Relaxed structures: BaMgO2

In BaMgO2, a fraction x of the Ba atoms was replaced by Sr. Every composition used one cell of 12 atoms with 3 of these sites, and the atoms and the lattice relaxed.

BaMgO2 (P3121), relaxed in HSE06 (our DFT code):
{"group": "P3_121", "cell": {"a": 5.894, "c": 6.74}, "sites": [["Ba", "3a", 0, 0.3454, "2/3"], ["Mg", "3b", 0, 0.4249, "1/6"], ["O", "6c", 0.1291, 0.7017, 0.959]]}

BaMgO2 (P3121), relaxed in LDA (Quantum ESPRESSO):
{"group": "P3_121", "cell": {"a": 5.822, "c": 6.662}, "sites": [["Ba", "3a", 0, 0.3458, "2/3"], ["Mg", "3b", 0, 0.4227, "1/6"], ["O", "6c", 0.1284, 0.7002, 0.9594]]}

BaMgO2 (P3121), relaxed in LAK (VASP):
{"group": "P3_121", "cell": {"a": 5.936, "c": 6.799}, "sites": [["Ba", "3a", 0, 0.3449, "2/3"], ["Mg", "3b", 0, 0.426, "1/6"], ["O", "6c", 0.1345, 0.7041, 0.9615]]}

BaMgO2 (P3121), relaxed in mBEEF (VASP):
{"group": "P3_121", "cell": {"a": 5.906, "c": 6.751}, "sites": [["Ba", "3a", 0, 0.3445, "2/3"], ["Mg", "3b", 0, 0.426, "1/6"], ["O", "6c", 0.1299, 0.7024, 0.9589]]}

BaMgO2 (P3121), relaxed in HSEsol (our DFT code):
{"group": "P3_121", "cell": {"a": 5.843, "c": 6.685}, "sites": [["Ba", "3a", 0, 0.3459, "2/3"], ["Mg", "3b", 0, 0.4237, "1/6"], ["O", "6c", 0.1279, 0.7006, 0.9589]]}

BaMgO2 (P3121), relaxed in WC (SIESTA):
{"group": "P3_121", "cell": {"a": 5.897, "c": 6.765}, "sites": [["Ba", "3a", 0, 0.3462, "2/3"], ["Mg", "3b", 0, 0.42, "1/6"], ["O", "6c", 0.1237, 0.6976, 0.9579]]}

Ba2SrMg3O6 (C2), relaxed in PBEsol (our DFT code):
{"group": "C2", "cell": {"a": 10.054, "b": 5.817, "c": 6.633, "beta": 91.01}, "sites": [["Ba", "4c", 0.1726, 0.1725, 0.8294], ["Mg", "2a", 0, 0.5826, 0], ["Mg", "4c", 0.21, 0.2084, 0.3368], ["O", "4c", 0.0612, 0.3774, 0.2215], ["O", "4c", 0.1519, 0.7224, 0.8715], ["O", "4c", 0.2004, 0.9006, 0.4518], ["Sr", "2b", 0, 0.655, 0.5]]}

Ba2SrMg3O6 (C2), relaxed in r2SCAN (our DFT code):
{"group": "C2", "cell": {"a": 10.102, "b": 5.846, "c": 6.653, "beta": 91.09}, "sites": [["Ba", "4c", 0.1717, 0.1718, 0.8305], ["Mg", "2a", 0, 0.5811, 0], ["Mg", "4c", 0.2117, 0.2098, 0.3375], ["O", "4c", 0.0649, 0.377, 0.2186], ["O", "4c", 0.1493, 0.7188, 0.8675], ["O", "4c", 0.2011, 0.9043, 0.4525], ["Sr", "2b", 0, 0.6556, 0.5]]}

Ba2SrMg3O6 (C2), relaxed in LDA (Quantum ESPRESSO):
{"group": "C2", "cell": {"a": 9.972, "b": 5.762, "c": 6.561, "beta": 91.19}, "sites": [["Ba", "4c", 0.1719, 0.1723, 0.3299], ["Mg", "2b", 0, 0.5831, 0.5], ["Mg", "4c", 0.2107, 0.2086, 0.8378], ["O", "4c", 0.0637, 0.379, 0.7205], ["O", "4c", 0.1505, 0.7191, 0.3679], ["O", "4c", 0.1993, 0.9017, 0.9523], ["Sr", "2a", 0, 0.6553, 0]]}

Ba2SrMg3O6 (C2), relaxed in LAK (VASP):
{"group": "C2", "cell": {"a": 10.155, "b": 5.883, "c": 6.693, "beta": 91.09}, "sites": [["Ba", "4c", 0.1715, 0.1717, 0.8304], ["Mg", "2a", 0, 0.5795, 0], ["Mg", "4c", 0.2125, 0.2104, 0.3374], ["O", "4c", 0.0667, 0.3764, 0.2168], ["O", "4c", 0.1479, 0.7164, 0.8655], ["O", "4c", 0.2021, 0.9072, 0.454], ["Sr", "2b", 0, 0.6561, 0.5]]}

Ba2SrMg3O6 (C2), relaxed in mBEEF (VASP):
{"group": "C2", "cell": {"a": 10.107, "b": 5.858, "c": 6.666, "beta": 90.95}, "sites": [["Ba", "4c", 0.1717, 0.1715, 0.8304], ["Mg", "2a", 0, 0.5789, 0], ["Mg", "4c", 0.2122, 0.2106, 0.3368], ["O", "4c", 0.0641, 0.3744, 0.2182], ["O", "4c", 0.1489, 0.7207, 0.8688], ["O", "4c", 0.2027, 0.9055, 0.4525], ["Sr", "2b", 0, 0.6558, 0.5]]}

Ba2SrMg3O6 (C2), relaxed in HSEsol (our DFT code):
{"group": "C2", "cell": {"a": 10.01, "b": 5.787, "c": 6.593, "beta": 91.05}, "sites": [["Ba", "4c", 0.1723, 0.1724, 0.8299], ["Mg", "2a", 0, 0.5813, 0], ["Mg", "4c", 0.2112, 0.2093, 0.3372], ["O", "4c", 0.0633, 0.3767, 0.2197], ["O", "4c", 0.1504, 0.7204, 0.8693], ["O", "4c", 0.2006, 0.9028, 0.4523], ["Sr", "2b", 0, 0.6557, 0.5]]}

Ba2SrMg3O6 (C2), relaxed in WC (SIESTA):
{"group": "C2", "cell": {"a": 10.106, "b": 5.837, "c": 6.681, "beta": 90.99}, "sites": [["Ba", "4c", 0.1728, 0.1726, 0.8291], ["Mg", "2a", 0, 0.5849, 0], ["Mg", "4c", 0.2089, 0.2075, 0.3368], ["O", "4c", 0.0606, 0.3779, 0.2213], ["O", "4c", 0.1526, 0.7222, 0.8712], ["O", "4c", 0.1999, 0.8999, 0.453], ["Sr", "2b", 0, 0.6547, 0.5]]}

BaSr2Mg3O6 (C2), relaxed in PBEsol (our DFT code):
{"group": "C2", "cell": {"a": 9.982, "b": 5.717, "c": 6.591, "beta": 90.81}, "sites": [["Ba", "2a", 0, 0.3461, 0], ["Mg", "2b", 0, 0.4124, 0.5], ["Mg", "4c", 0.2078, 0.7923, 0.1672], ["O", "4c", 0.0536, 0.6468, 0.293], ["O", "4c", 0.1557, 0.2535, 0.6124], ["O", "4c", 0.2221, 0.1056, 0.0591], ["Sr", "4c", 0.1716, 0.8226, 0.6548]]}

BaSr2Mg3O6 (C2), relaxed in r2SCAN (our DFT code):
{"group": "C2", "cell": {"a": 10.027, "b": 5.746, "c": 6.594, "beta": 91.05}, "sites": [["Ba", "2a", 0, 0.3436, 0], ["Mg", "2b", 0, 0.4176, 0.5], ["Mg", "4c", 0.2085, 0.7908, 0.169], ["O", "4c", 0.0548, 0.6491, 0.294], ["O", "4c", 0.1548, 0.2581, 0.6111], ["O", "4c", 0.2228, 0.0967, 0.0516], ["Sr", "4c", 0.1718, 0.8247, 0.6588]]}

BaSr2Mg3O6 (C2), relaxed in HSEsol (our DFT code):
{"group": "C2", "cell": {"a": 9.932, "b": 5.688, "c": 6.548, "beta": 90.87}, "sites": [["Ba", "2a", 0, 0.3457, 0], ["Mg", "2b", 0, 0.4147, 0.5], ["Mg", "4c", 0.2085, 0.7913, 0.1677], ["O", "4c", 0.0548, 0.648, 0.2941], ["O", "4c", 0.1547, 0.2553, 0.6128], ["O", "4c", 0.2227, 0.1021, 0.0568], ["Sr", "4c", 0.1715, 0.8231, 0.6555]]}

BaSr2Mg3O6 (C2), relaxed in WC (SIESTA):
{"group": "C2", "cell": {"a": 10.027, "b": 5.734, "c": 6.647, "beta": 90.64}, "sites": [["Ba", "2a", 0, 0.3477, 0], ["Mg", "2b", 0, 0.4082, 0.5], ["Mg", "4c", 0.2072, 0.7933, 0.1657], ["O", "4c", 0.0543, 0.6463, 0.2951], ["O", "4c", 0.1552, 0.2516, 0.6157], ["O", "4c", 0.2229, 0.1101, 0.0633], ["Sr", "4c", 0.1711, 0.8208, 0.6508]]}

SrMgO2 (P3121), relaxed in HSE06 (our DFT code):
{"group": "P3_121", "cell": {"a": 5.688, "c": 6.542}, "sites": [["Mg", "3b", 0, 0.4136, "1/6"], ["O", "6c", 0.1016, 0.6857, 0.9469], ["Sr", "3a", 0, 0.348, "2/3"]]}

SrMgO2 (P3121), relaxed in PBEsol (our DFT code):
{"group": "P3_121", "cell": {"a": 5.673, "c": 6.533}, "sites": [["Mg", "3b", 0, 0.4106, "1/6"], ["O", "6c", 0.0975, 0.6825, 0.9457], ["Sr", "3a", 0, 0.3486, "2/3"]]}

SrMgO2 (P3121), relaxed in LDA (Quantum ESPRESSO):
{"group": "P3_121", "cell": {"a": 5.609, "c": 6.449}, "sites": [["Mg", "3b", 0, 0.4107, "1/6"], ["O", "6c", 0.0984, 0.6831, 0.9463], ["Sr", "3a", 0, 0.3483, "2/3"]]}

SrMgO2 (P3121), relaxed in LAK (VASP):
{"group": "P3_121", "cell": {"a": 5.723, "c": 6.569}, "sites": [["Mg", "3b", 0, 0.415, "1/6"], ["O", "6c", 0.107, 0.6888, 0.9495], ["Sr", "3a", 0, 0.3468, "2/3"]]}

SrMgO2 (P3121), relaxed in mBEEF (VASP):
{"group": "P3_121", "cell": {"a": 5.711, "c": 6.559}, "sites": [["Mg", "3b", 0, 0.4157, "1/6"], ["O", "6c", 0.1054, 0.6883, 0.9483], ["Sr", "3a", 0, 0.3473, "2/3"]]}

SrMgO2 (P3121), relaxed in HSEsol (our DFT code):
{"group": "P3_121", "cell": {"a": 5.642, "c": 6.487}, "sites": [["Mg", "3b", 0, 0.4125, "1/6"], ["O", "6c", 0.1004, 0.6847, 0.9467], ["Sr", "3a", 0, 0.3483, "2/3"]]}

SrMgO2 (P3121), relaxed in WC (SIESTA):
{"group": "P3_121", "cell": {"a": 5.697, "c": 6.576}, "sites": [["Mg", "3b", 0, 0.4086, "1/6"], ["O", "6c", 0.0963, 0.6814, 0.9461], ["Sr", "3a", 0, 0.3494, "2/3"]]}
